Trigonal Y2Bi2AsCl from first principles

This crystal was derived from Y2Bi2PCl (P3m1; itself made from Bi2Se by substitution) by replacing P by As.

How was it computed?
The geometry is from r2SCAN+D3(BJ) (our DFT code, 500 eV cutoff) under symmetry constraints. Values from PBE+D3(BJ) (our DFT code) follow a separate relaxation.

Computing times, on virtual CPUs of a shared Intel Xeon (Granite Rapids) server
Method | k-points | One run
r2SCAN+D3(BJ) (our DFT code) | 9×9×1 | 2.9 min on 1 CPU
r2SCAN+D3(BJ) (VASP) | 9×9×1 | not given
PBE+D3(BJ) (our DFT code) | 9×9×1 | 90 s on 1 CPU
r2SCAN+rVV10 (our DFT code) | 9×9×1 | 71 s on 1 CPU
One run is the wall time to compute the 12-atom cell from scratch, at fixed geometry with those k-points, plus any analysis of its bands, orbitals and charges, which differs between methods.

A machine-learned potential finds that this structure, once disturbed, distorts and gains at least 31 meV per atom. The density of states is a broadened average over interpolated bands, and can be 20% or more from the value at the Fermi level itself.

Where are the atoms?
data_Y2Bi2AsCl
_symmetry_space_group_name_H-M 'P3m1'
_symmetry_Int_Tables_number 156
_cell_length_a 3.977
_cell_length_b 3.977
_cell_length_c 26.118
_cell_angle_alpha 90
_cell_angle_beta 90
_cell_angle_gamma 120
loop_
_atom_site_label
_atom_site_fract_x
_atom_site_fract_y
_atom_site_fract_z
As1 0.3333 0.6667 0.775
As2 0 0 0.3744
Cl1 0.6667 0.3333 0.2399
Cl2 0 0 0.6532
Y1 0.6667 0.3333 0.4447
Y2 0.6667 0.3333 0.7139
Y3 0.6667 0.3333 0.9505
Y4 0 0 0.8411
Bi1 0.3333 0.6667 0.528
Bi2 0.3333 0.6667 0.3107
Bi3 0.3333 0.6667 0.0446
Bi4 0 0 0.124

What does the calculation predict?
Method | Formation energy (eV/atom) | Volume per atom (Å³) | Density of states within 0.4 eV of E_F (states/eV per atom)
r2SCAN+D3(BJ) | −0.838 | 29.81 | 0.66
PBE+D3(BJ) | −0.733 | 28.89 | 0.67

It has no band gap in r2SCAN+D3(BJ), and the states at the Fermi level are mainly Y d and Bi p.